Crystal record: CsTl2NbTe2Se2 (Fmm2)

This crystal was built from Tl3NbS4 (I-43m) by replacing 33.3% of the Tl by Cs in an ordered pattern, then replacing S by Te, then replacing 50% of the Te by Se in an ordered pattern.

Method
The geometry is from HSE06 (VASP, 450 eV cutoff) under symmetry constraints. Values from r2SCAN (VASP) and the machine-learned potential PET-OMat-S follow a separate relaxation.

Computing times, on virtual CPUs of a shared Intel Xeon server
Method | k-points | One run
HSE06 (VASP) | 2×2×2 | not given
r2SCAN (VASP) | 5×5×5 | not given
TASK (GPAW) | 5×5×5 | 2.7 min on 6 CPUs
mBJ (VASP) | 5×5×5 | not given
SOGGA11-X (VASP) | 3×3×3 | not given
PET-OMat-S | n/a | under 1 s on 1 CPU
One run is the wall time to compute the 8-atom cell from scratch, at fixed geometry with those k-points, plus any analysis of its bands, orbitals and charges, which differs between methods. Semilocal runs correct the energies, forces and stresses of HSE06 (VASP) for a coarse k-mesh, and a single run's time leaves them out.

Spin-orbit coupling is left out of the properties listed below, though the crystal holds Te and Tl. The HSE06 k-mesh is coarse, which can put its gap about 0.05 eV off.

Structure
The crystal is orthorhombic (Fmm2). Its primitive cell in POSCAR format:
CsTl2NbTe2Se2
1.0
-3.7974 3.7974 4.5913
3.7974 -3.7974 4.5913
4.3463 4.3463 -4.5913
Se Te Nb Cs Tl
2 2 1 1 2
Direct
0.3093 0.9514 0
0.9514 0.3093 0
0.6499 0.6499 0.6298
0.0201 0.0201 0.3702
0.9798 0.9798 0
0.4658 0.4658 0
0.5618 0.0618 0.5
0.0618 0.5618 0.5

Properties
Band gap (eV): HSE06 gives 1.99, r2SCAN gives 1.50
Formation energy (eV/atom): HSE06 gives −0.755, r2SCAN gives −0.803, PET-OMat-S gives −0.670
Volume per atom (Å³): HSE06 gives 37.89, r2SCAN gives 37.36, PET-OMat-S gives 38.56
Bulk modulus (GPa): PET-OMat-S gives 15

In HSE06 the gap is direct; the valence edge is mainly Te p and Tl s; the conduction edge is mainly Nb d. SOGGA11-X typically makes a semiconductor's gap 1.6 eV too wide. The hybrid SOGGA11-X in the program VASP disagrees on the band gap, giving 3.49 eV. PBEsol in the program GPAW disagrees on the band gap, giving 1.00 eV.

Stability
At 0 K, PET-OMat-S finds no imaginary vibration in a supercell of 64 atoms. Its HSE06 energy of mixing from CsTl2NbTe4 and CsTl2NbSe4 in the I-42m structure is −14 meV/atom.